Relaxed structures: Cr3Si

In Cr3Si, one Si atom in 8 was replaced by Al or Ga. All runs used one cell of 32 atoms, in which the atoms and the lattice relaxed.

Al substituting for Si in Cr3Si (Pm-3n), 1 in 8, relaxed in PBEsol:
{"group": "Im-3", "cell": {"a": 8.95}, "sites": [["Al", "2a", 0, 0, 0], ["Cr", "24g", 0, 0.2498, 0.3746], ["Cr", "24g", 0, 0.2527, 0.126], ["Si", "6b", 0, 0, 0.5], ["Si", "8c", 0.25, 0.25, 0.25]]}
